InAl4AsSb4 (Imm2)

This crystal was modelled from GaAl4AsSb4 (Imm2; itself made from AlSb by substitution) by replacing Ga by In.

Structure relaxed by r2SCAN in the program VASP. Also run on that structure: G0W0@r2SCAN (VASP). Relaxed separately: PBEsol (VASP).

Computing times, on virtual CPUs of a shared Intel Xeon server
Method | k-points | One run
r2SCAN (VASP) | 6×6×6 | not given
r2SCAN (GPAW) | 6×6×6 | 22 min on 8 CPUs
PBEsol (VASP) | 6×6×6 | not given
mBJ (VASP) | 6×6×6 | not given
B3LYP (VASP) | 3×3×3 | not given
HSE06 (VASP) | 3×3×3 | not given
G0W0@r2SCAN (VASP) | 3×3×3 | not given
evGW0@PBEsol (VASP) | 3×3×3 | not given
One run is the wall time to compute the 10-atom cell from scratch, at fixed geometry with those k-points, plus any analysis of its bands, orbitals and charges, which differs between methods.

The G0W0@r2SCAN k-mesh misses a band edge, which was reached by a step of 0.22 eV along the r2SCAN bands. Spin-orbit coupling is left out of the properties listed below, though the crystal holds Sb.

data_InAl4AsSb4
_symmetry_space_group_name_H-M 'Imm2'
_symmetry_Int_Tables_number 44
_cell_length_a 4.365
_cell_length_b 21.713
_cell_length_c 6.159
_cell_angle_alpha 90
_cell_angle_beta 90
_cell_angle_gamma 90
loop_
_atom_site_label
_atom_site_fract_x
_atom_site_fract_y
_atom_site_fract_z
Al1 0 0.0952 0.9938
Al2 0 0.2977 0.9935
In1 0 0.5 0.0262
As1 0 0 0.7758
Sb1 0 0.3978 0.7427
Sb2 0 0.1968 0.744

Property | r2SCAN | G0W0@r2SCAN | PBEsol
Band gap (eV) | 1.28 | 1.77 | 0.90
Formation energy (eV/atom) | −0.302 | n/a | −0.145
Volume per atom (Å³) | 29.19 | n/a | 28.97
Harmonic-mean electron mass (m_e) | 0.186 | n/a | n/a
Harmonic-mean hole mass (m_e) | 0.20 | n/a | 0.15

In r2SCAN the gap is indirect; the valence edge is mainly Sb p. The self-consistent evGW0@PBEsol in the program VASP gives a band gap of 1.57 eV. OptPBE-vdW in the program VASP disagrees on the harmonic-mean electron mass, giving 0.074 m_e.

At 0 K, the machine-learned potential PET-OMAD-S finds no imaginary vibration in a supercell of 80 atoms.